Relaxed structures: InBi

The outermost plane of Bi on both faces of a (100) film of InBi was replaced by P, As or Sb. The film has 10 atoms in its cell. They relaxed, at the in-plane lattice that an earlier step gave it.

A (100) film of InBi, about 12 Å thick, relaxed in PBEsol (VASP):
10
Lattice="4.8844 0 0 0 4.9104 0 0 0 22.7689" pbc="T T F"
Bi 0 3.007 6.61
In 2.442 4.8 6.606
Bi 2.442 2.021 8.869
In 0 0.033 9.005
In 2.442 0.007 11.384
Bi 0 2.893 11.384
In 0 0.033 13.763
Bi 2.442 2.021 13.899
Bi 0 3.007 16.159
In 2.442 4.8 16.162

A (100) film of InBi, about 12 Å thick, with P for the outermost Bi, relaxed in PBEsol (VASP):
10
Lattice="4.8844 0 0 0 4.9104 0 0 0 22.5533" pbc="T T F"
In 2.442 4.428 6.67
P 0 3.336 6.872
Bi 2.442 1.916 8.733
In 0 0.075 8.892
In 2.442 0.054 11.277
Bi 0 3.059 11.277
In 0 0.075 13.661
Bi 2.442 1.916 13.82
P 0 3.336 15.682
In 2.442 4.428 15.883

A (100) film of InBi, about 12 Å thick, with As for the outermost Bi, relaxed in PBEsol (VASP):
10
Lattice="4.8844 0 0 0 4.9104 0 0 0 22.5533" pbc="T T F"
In 2.442 4.531 6.636
As 0 3.245 6.807
Bi 2.442 1.941 8.739
In 0 0.064 8.908
In 2.442 0.036 11.277
Bi 0 3.022 11.277
In 0 0.064 13.645
Bi 2.442 1.941 13.815
As 0 3.245 15.746
In 2.442 4.531 15.917

A (100) film of InBi, about 12 Å thick, with Sb for the outermost Bi, relaxed in PBEsol (VASP):
10
Lattice="4.8844 0 0 0 4.9104 0 0 0 22.5533" pbc="T T F"
In 2.442 4.734 6.53
Sb 0 3.102 6.595
Bi 2.442 1.989 8.752
In 0 0.033 8.919
In 2.442 0.001 11.277
Bi 0 2.906 11.277
In 0 0.033 13.634
Bi 2.442 1.989 13.802
Sb 0 3.102 15.958
In 2.442 4.734 16.024
